Cubic MgYPd2 from first principles

MgYPd2 was built from MgYAu2 (Fm-3m) by replacing Au by Pd.

Method
We optimised the atoms and lattice with plane-wave r2SCAN in VASP, keeping the symmetry. For comparison we relaxed it with PBEsol (Quantum ESPRESSO).

Computing times, on virtual CPUs of a shared Intel Xeon server
Method | k-points | One run
r2SCAN (VASP) | 9×9×9 | not given
PBEsol (Quantum ESPRESSO) | 9×9×9 | 2.2 min on 1 CPU
LAK (VASP) | 9×9×9 | not given
SCAN+rVV10 (VASP) | 9×9×9 | not given
HSE06 (VASP) | 8×8×8 | not given
One run is the wall time to compute the 4-atom cell from scratch, at fixed geometry with those k-points, plus any analysis of its bands, orbitals and charges, which differs between methods. HSE06 (VASP) takes its exact exchange from every second k-point along each axis.

The thermal expansion is from quasi-harmonic theory to first order, for the perfect crystal. Against 74 measured crystals, r2SCAN's mean coefficient was typically 10% off, and one time in ten 30% or more. PBEsol's was no worse, at 9% and 21%. The phonons were computed in supercells, with k-meshes of their own and a smearing of 0.3 eV. The learned potential's expansion is only a rough guide: typically 10% off PBEsol's, and at times a third or more. A metal's electrons add a small part, which the learned potential leaves out. The heat capacity is that of harmonic phonons and any free electrons at the static lattice, with the work of expansion. Against 65 measured crystals, the heat capacity in r2SCAN or PBEsol was typically 1.5% off, and one time in ten 5% or more.

Structure
{"space_group": "Fm-3m (No. 225)", "abc_angstrom": [6.718, 6.718, 6.718], "angles": [90, 90, 90], "sites": [["Mg", "4b", 0, 0, 0.5], ["Y", "4a", 0, 0, 0], ["Pd", "8c", 0.25, 0.25, 0.25]]}

Properties
Property | r2SCAN | PBEsol
Formation energy (eV/atom) | −0.810 | −0.779
Volume per atom (Å³) | 18.95 | 18.45
Mean linear thermal expansion coefficient at 300 K (10⁻⁶/K) | 15.2 | 14.7
Heat capacity at constant pressure at 300 K (J/(K·mol of atoms)) | 25.0 | 24.9

It has no band gap in r2SCAN, and the states at the Fermi level are mainly Pd d, Y d and Pd p. It has none in HSE06 either.

Stability
At 0 K, r2SCAN finds no imaginary vibration at the zone centre.